Relaxed structures: Si

In pure Si, every Si atom was replaced by Ge or Sn. Each began in the structure of Si, and the atoms and the lattice relaxed within its symmetry.

Ge (Cmcm), relaxed in PBEsol:
{"group": "Cmcm", "cell": {"a": 4.012, "b": 11.155, "c": 13.204}, "sites": [["Ge", "8f", 0, 0.0291, 0.5909], ["Ge", "8f", 0, 0.2436, 0.5549], ["Ge", "8f", 0, 0.4297, 0.6573]]}
